Relaxed structures: ZrSnS3Se

In ZrSnS3Se, one Sn atom in 4 was replaced by Ga, Nb or Pb. All runs used one cell of 24 atoms, in which the atoms and the lattice relaxed.

ZrSnS3Se (Imm2), relaxed in HSE06:
{"group": "Imm2", "cell": {"a": 7.393, "b": 7.502, "c": 10.652}, "sites": [["S", "4c", 0.2401, 0, 0.1282], ["S", "4d", 0, 0.238, 0.3662], ["S", "4d", 0, 0.2669, 0.877], ["Se", "4c", 0.2443, 0, 0.6311], ["Sn", "4c", 0.2457, 0, 0.3784], ["Zr", "4d", 0, 0.2415, 0.1192]]}

Ga substituting for Sn in ZrSnS3Se (Imm2), 1 in 4, relaxed in r2SCAN:
24
Lattice="0 -7.1193 -0.0022 -7.6316 0 0 0 -0.003 -10.8347" pbc="T T T"
Ga -3.816 -5.289 -9.881
S -5.513 -7.025 -9.546
S -2.119 -7.025 -9.546
Sn -3.816 -1.808 -9.527
S -5.541 -3.659 -9.351
S -2.09 -3.659 -9.351
Se 0 -5.453 -6.813
Zr -5.559 -3.63 -6.757
Zr -2.072 -3.63 -6.757
S -3.816 -1.812 -6.802
Se 0 -1.74 -6.827
S -3.816 -5.306 -6.484
Sn 0 -5.345 -4.102
S -5.85 -3.537 -4.117
S -1.781 -3.537 -4.117
Sn 0 -1.748 -4.146
S -5.821 -7.111 -3.903
S -1.811 -7.111 -3.903
Se -3.816 -5.251 -1.512
S 0 -5.339 -1.362
Se -3.816 -1.84 -1.42
S 0 -1.748 -1.345
Zr -5.843 -7.112 -1.24
Zr -1.788 -7.112 -1.24

Ga substituting for Sn in ZrSnS3Se (Imm2), 1 in 4, relaxed in PBEsol:
24
Lattice="0 -7.0391 0.0039 -7.5003 0 0 0 0.0063 -10.7107" pbc="T T T"
Ga -3.75 -5.215 -9.759
S -5.444 -6.926 -9.401
S -2.056 -6.926 -9.401
Sn -3.75 -1.784 -9.426
S -5.488 -3.613 -9.25
S -2.013 -3.613 -9.25
Se 0 -5.427 -6.771
Se 0 -1.69 -6.777
Zr -5.472 -3.587 -6.673
Zr -2.028 -3.587 -6.673
S -3.75 -1.776 -6.697
S -3.75 -5.274 -6.413
Sn 0 -5.29 -4.063
S -5.711 -3.497 -4.063
S -1.789 -3.497 -4.063
Sn 0 -1.721 -4.091
S -5.671 -7.027 -3.842
S -1.829 -7.027 -3.842
Se -3.75 -5.158 -1.525
Se -3.75 -1.84 -1.444
S 0 -5.253 -1.326
S 0 -1.741 -1.318
Zr -5.738 -7.021 -1.202
Zr -1.763 -7.021 -1.202

Nb substituting for Sn in ZrSnS3Se (Imm2), 1 in 4, relaxed in r2SCAN:
24
Lattice="0 -7.4403 0.1022 -7.5096 0 0 0 0.1474 -10.5325" pbc="T T T"
Sn -3.755 -1.78 -9.236
S -5.479 -7.225 -9.117
S -2.03 -7.225 -9.117
Nb -3.755 -5.454 -9.105
S -5.513 -3.712 -9.115
S -1.996 -3.712 -9.115
Se 0 -1.763 -6.657
Se 0 -5.571 -6.581
S -3.755 -5.468 -6.62
Zr -5.585 -3.657 -6.534
Zr -1.924 -3.657 -6.534
S -3.755 -1.899 -6.53
Sn 0 -5.541 -3.889
S -5.738 -3.658 -3.935
S -1.771 -3.658 -3.935
Sn 0 -1.774 -3.934
S -5.705 -7.377 -3.753
S -1.804 -7.377 -3.753
Se -3.755 -1.816 -1.436
S 0 -5.583 -1.253
S 0 -1.722 -1.272
Se -3.755 -5.46 -1.174
Zr -5.691 -7.373 -1.13
Zr -1.818 -7.373 -1.13

Nb substituting for Sn in ZrSnS3Se (Imm2), 1 in 4, relaxed in PBEsol:
24
Lattice="0 -7.3647 0.1193 -7.3791 0 0 0 0.1723 -10.3768" pbc="T T T"
Sn -3.69 -1.75 -9.117
Nb -3.69 -5.369 -8.953
S -5.456 -3.666 -8.994
S -1.923 -3.666 -8.994
S -5.408 -7.126 -8.925
S -1.971 -7.126 -8.925
Se 0 -1.713 -6.594
Se 0 -5.534 -6.527
S -3.69 -5.417 -6.49
Zr -5.487 -3.611 -6.432
Zr -1.892 -3.611 -6.432
S -3.69 -1.849 -6.418
S -5.602 -3.615 -3.858
S -1.777 -3.615 -3.858
Sn 0 -1.741 -3.868
Sn 0 -5.484 -3.837
S -5.56 -7.289 -3.673
S -1.82 -7.289 -3.673
Se -3.69 -1.805 -1.471
S 0 -5.495 -1.194
Se -3.69 -5.368 -1.162
S 0 -1.707 -1.21
Zr -5.595 -7.279 -1.063
Zr -1.784 -7.279 -1.063

Nb substituting for Sn in ZrSnS3Se (Imm2), 1 in 4, relaxed in HSE06:
24
Lattice="0 -7.4326 0.116 -7.4894 0 0 0 0.1667 -10.5371" pbc="T T T"
Sn -3.745 -1.765 -9.253
S -5.454 -7.195 -9.116
S -2.035 -7.195 -9.116
Nb -3.745 -5.438 -9.096
S -5.488 -3.702 -9.103
S -2.002 -3.702 -9.103
Se 0 -5.553 -6.566
S -3.745 -5.451 -6.62
Se 0 -1.754 -6.641
Zr -5.566 -3.639 -6.531
Zr -1.924 -3.639 -6.531
S -3.745 -1.902 -6.511
Sn 0 -5.528 -3.887
S -5.736 -3.648 -3.932
S -1.753 -3.648 -3.932
Sn 0 -1.768 -3.93
S -5.703 -7.364 -3.736
S -1.786 -7.364 -3.736
Se -3.745 -1.796 -1.446
S 0 -5.574 -1.251
S 0 -1.705 -1.277
Se -3.745 -5.446 -1.15
Zr -5.676 -7.356 -1.121
Zr -1.813 -7.356 -1.121

Pb substituting for Sn in ZrSnS3Se (Imm2), 1 in 4, relaxed in r2SCAN:
24
Lattice="0 -7.4352 -0.0985 -7.5405 0 0 0 -0.1403 -10.773" pbc="T T T"
Pb -3.77 -5.527 -9.833
S -5.571 -7.543 -9.605
S -1.97 -7.543 -9.605
S -5.622 -3.677 -9.297
S -1.918 -3.677 -9.297
Sn -3.77 -1.904 -9.339
Se 0 -5.691 -6.803
Se 0 -1.9 -6.844
S -3.77 -5.545 -6.722
Zr -5.558 -3.844 -6.67
Zr -1.982 -3.844 -6.67
S -3.77 -1.997 -6.728
Sn 0 -1.863 -4.178
Sn 0 -5.637 -4.067
S -5.783 -3.748 -4.092
S -1.757 -3.748 -4.092
S -5.744 -7.476 -4.039
S -1.797 -7.476 -4.039
Se -3.77 -5.68 -1.771
S 0 -1.905 -1.469
S 0 -5.773 -1.433
Se -3.77 -2.009 -1.34
Zr -5.725 -0.166 -1.31
Zr -1.815 -0.166 -1.31

Pb substituting for Sn in ZrSnS3Se (Imm2), 1 in 4, relaxed in PBEsol:
24
Lattice="0 -7.3482 -0.1213 -7.3949 0 0 0 -0.1732 -10.6613" pbc="T T T"
Pb -3.697 -5.371 -9.886
S -5.494 -7.408 -9.533
S -1.901 -7.408 -9.533
S -5.555 -3.562 -9.184
S -1.84 -3.562 -9.184
Sn -3.697 -1.81 -9.086
Se 0 -1.907 -6.886
Se 0 -5.717 -6.752
S -3.697 -5.571 -6.773
Zr -5.467 -3.893 -6.611
Zr -1.928 -3.893 -6.611
S -3.697 -2.016 -6.532
Sn 0 -1.819 -4.213
S -5.632 -3.698 -4.06
S -1.763 -3.698 -4.06
S -5.592 -7.374 -4.01
S -1.803 -7.374 -4.01
Sn 0 -5.557 -3.94
Se -3.697 -5.681 -1.92
S 0 -1.961 -1.511
S 0 -5.745 -1.359
Se -3.697 -2.074 -1.316
Zr -5.599 -0.252 -1.27
Zr -1.796 -0.252 -1.27

Pb substituting for Sn in ZrSnS3Se (Imm2), 1 in 4, relaxed in HSE06:
24
Lattice="0 -7.402 -0.1208 -7.519 0 0 0 -0.1709 -10.8508" pbc="T T T"
Pb -3.76 -5.519 -10.059
S -5.524 -7.488 -9.721
S -1.995 -7.488 -9.721
S -5.563 -3.747 -9.354
S -1.956 -3.747 -9.354
Sn -3.76 -1.913 -9.402
Se 0 -1.923 -6.932
Se 0 -5.698 -6.815
S -3.76 -2.007 -6.834
Zr -5.535 -3.871 -6.729
Zr -1.984 -3.871 -6.729
S -3.76 -5.532 -6.61
Sn 0 -1.847 -4.32
S -5.747 -7.463 -4.062
S -1.772 -7.463 -4.062
Sn 0 -5.598 -4.103
S -5.784 -3.701 -4.142
S -1.735 -3.701 -4.142
Se -3.76 -5.654 -1.839
S 0 -5.75 -1.487
S 0 -1.897 -1.405
Se -3.76 -2.01 -1.303
Zr -5.732 -0.194 -1.328
Zr -1.787 -0.194 -1.328
